Relaxed structures: In3GaSe4

In a sheet of In3GaSe4, every Se atom was replaced by S or Te. Each began in the structure of In3GaSe4, and the atoms and the in-plane lattice relaxed within its symmetry.

A sheet of In3GaTe4, held on the lattice of In3GaSe4, relaxed in PBE (VASP):
8
Lattice="0 4.0105 0 -6.9621 0 0 0 0 18.3402" pbc="T T F"
Te -3.532 2.005 6.208
Te -6.914 0 6.395
Ga -5.735 2.005 7.684
In -2.388 0 7.823
In -5.727 2.005 10.34
In -2.368 0 10.601
Te -6.894 0 11.936
Te -3.54 2.005 12.157
